Crystal record: ZrMoGeS6 (P3m1)

This crystal was derived from ZrTiSnS6 (P3m1; itself made from SnS2 by substitution) by replacing Sn by Ge, then replacing Ti by Mo.

Method
The geometry is from r2SCAN+rVV10 (our DFT code, 500 eV cutoff) under symmetry constraints. Single-point runs followed with the hybrid HSE06 (VASP). Values from rVV10 (our DFT code) follow a separate relaxation.

Computing times, on virtual CPUs of a shared AMD EPYC server
Method | k-points | One run
r2SCAN+rVV10 (our DFT code) | 10×10×2 | 53 s on 1 CPU
rVV10 (our DFT code) | 10×10×2 | 35 s on 1 CPU
TPSS (VASP) | 10×10×2 | not given
MVS (VASP) | 10×10×2 | not given
HSE06 (VASP) | 10×10×2 | not given
PBEsol+DMFT (w2dynamics) | 12×12×2 | not given
One run is the wall time to compute the 9-atom cell from scratch, at fixed geometry with those k-points, plus any analysis of its bands, orbitals and charges, which differs between methods. HSE06 (VASP) takes its exact exchange from every second k-point along each axis. DMFT's k-points and times are for primitive cells, which can have fewer atoms, and one run covers its bands and all the iterations of its loop.

A machine-learned potential finds that this structure, once disturbed, distorts and gains at least 42 meV per atom. The formation energy's elemental references include the S8 molecule. HSE06 tends to make a metal's bands too wide and its moments too large, so a GGA is often nearer to measurement. The density of states is a broadened average over interpolated bands, and can be 20% or more from the value at the Fermi level itself.

Structure
The crystal is trigonal (P3m1). Its primitive cell in POSCAR format:
ZrMoGeS6
1.0
1.7253 0 2.9883
1.7253 0 -2.9883
0 17.3957 0
S Mo Zr Ge
6 1 1 1
Direct
0.3333 0.6667 0.0853
0.6667 0.3333 0.25
0.3333 0.6667 0.4078
0.6667 0.3333 0.5795
0.3333 0.6667 0.7571
0.6667 0.3333 0.9202
0 0 0.0028
0 0 0.6682
0 0 0.329

Properties
Property | Method and value
Formation energy (eV/atom) | r2SCAN+rVV10 gives −0.940, rVV10 gives −0.852
Volume per atom (Å³) | r2SCAN+rVV10 gives 19.93, rVV10 gives 20.44
Bulk modulus (GPa) | rVV10 gives 43
Density of states at E_F (states/eV per atom) | r2SCAN+rVV10 gives 0.19, HSE06 gives 0.11, rVV10 gives 0.24
Shear modulus (GPa) | rVV10 gives 27

It has no band gap in r2SCAN+rVV10, and the states at the Fermi level are mainly Mo d and S p. It has none in HSE06 either. LDA in the program GPAW disagrees on the volume per atom, giving 18.17 Å³. Dynamical mean-field theory (PBEsol+DMFT in w2dynamics; U = 3.2 eV and J = 0.53 eV on Mo d; a static U of 3 eV on S p) describes the paramagnet at 600 K. Such results depend on U and J, and some true Mott insulators stay metals. The paramagnet is a Fermi liquid. It has a mass enhancement of 1.2 and no large unscreened d moment.

Stability
At 0 K, r2SCAN+rVV10 finds no imaginary vibration at the zone centre.